Relaxed structures: TiSiO4

Films of TiSiO4 were cut with (010) or (100) faces. Each has the bulk's composition, and bare surfaces. Indices refer to the conventional cell of the ordered crystal (Cmmm). The in-plane lattice was held at the bulk's, and all atoms relaxed.

The (010) surface of TiSiO4 (Cmmm), 9.6 Å film, relaxed in PBE (VASP):
18
Lattice="6.2955 0 0 0 2.8053 0 0 0 21.7005" pbc="T T F"
O 0 0 6.495
Si 0 1.403 7.493
O 1.891 1.403 7.529
O 4.405 1.403 7.529
Ti 3.148 0 7.815
O 0 0 8.842
O 3.148 0 9.695
Ti 0 0 10.85
O 1.363 1.403 10.85
Si 3.148 1.403 10.85
O 4.932 1.403 10.85
O 3.148 0 12.006
O 0 0 12.859
Ti 3.148 0 13.886
Si 0 1.403 14.208
O 1.891 1.403 14.172
O 4.405 1.403 14.172
O 0 0 15.206

The (100) surface of TiSiO4 (Cmmm), 9.5 Å film, relaxed in PBE (VASP):
18
Lattice="2.8053 0 0 0 6.3602 0 0 0 21.9474" pbc="T T F"
O 1.403 3.18 6.584
O 0 1.106 7.666
Ti 0 3.18 7.732
O 0 5.254 7.666
Si 1.403 0 7.941
O 1.403 3.18 9.198
O 1.403 0 9.641
Ti 0 0 10.974
O 0 1.971 10.974
Si 1.403 3.18 10.974
O 0 4.389 10.974
O 1.403 0 12.307
O 1.403 3.18 12.749
Si 1.403 0 14.006
Ti 0 3.18 14.216
O 0 1.106 14.281
O 0 5.254 14.281
O 1.403 3.18 15.364
